Relaxed structures: SrCd2Ge2

In SrCd2Ge2, every Ge atom was replaced by Si or Ga. Each began in the structure of SrCd2Ge2, and the atoms and the lattice relaxed within its symmetry.

SrCd2Ge2 (I4/mmm), relaxed in PBEsol (VASP):
{"group": "I4/mmm", "cell": {"a": 4.469, "c": 11.675}, "sites": [["Cd", "4d", 0, 0.5, 0.25], ["Ge", "4e", 0, 0, 0.3919], ["Sr", "2a", 0, 0, 0]]}

SrCd2Ge2 (I4/mmm), relaxed in LDA (GPAW):
{"group": "I4/mmm", "cell": {"a": 4.413, "c": 11.46}, "sites": [["Cd", "4d", 0, 0.5, 0.25], ["Ge", "4e", 0, 0, 0.3908], ["Sr", "2a", 0, 0, 0]]}

SrCd2Si2 (I4/mmm), relaxed in PBEsol (VASP):
{"group": "I4/mmm", "cell": {"a": 4.507, "c": 10.796}, "sites": [["Cd", "4d", 0, 0.5, 0.25], ["Si", "4e", 0, 0, 0.3908], ["Sr", "2a", 0, 0, 0]]}

SrCd2Si2 (I4/mmm), relaxed in LDA (GPAW):
{"group": "I4/mmm", "cell": {"a": 4.457, "c": 10.611}, "sites": [["Cd", "4d", 0, 0.5, 0.25], ["Si", "4e", 0, 0, 0.3899], ["Sr", "2a", 0, 0, 0]]}

SrCd2Ga2 (I4/mmm), relaxed in PBEsol (VASP):
{"group": "I4/mmm", "cell": {"a": 4.488, "c": 11.297}, "sites": [["Cd", "4d", 0, 0.5, 0.25], ["Ga", "4e", 0, 0, 0.3905], ["Sr", "2a", 0, 0, 0]]}

SrCd2Ga2 (I4/mmm), relaxed in LDA (GPAW):
{"group": "I4/mmm", "cell": {"a": 4.416, "c": 11.134}, "sites": [["Cd", "4d", 0, 0.5, 0.25], ["Ga", "4e", 0, 0, 0.3896], ["Sr", "2a", 0, 0, 0]]}

SrCd2Si2 (I4/mmm), held on the lattice of SrCd2Ge2, relaxed in PBEsol (VASP):
{"group": "I4/mmm", "cell": {"a": 4.469, "c": 11.673}, "sites": [["Cd", "4d", 0, 0.5, 0.25], ["Si", "4e", 0, 0, 0.3951], ["Sr", "2a", 0, 0, 0]]}

SrCd2Si2 (I4/mmm), held on the lattice of SrCd2Ge2, relaxed in LDA (GPAW):
{"group": "I4/mmm", "cell": {"a": 4.413, "c": 11.46}, "sites": [["Cd", "4d", 0, 0.5, 0.25], ["Si", "4e", 0, 0, 0.3939], ["Sr", "2a", 0, 0, 0]]}
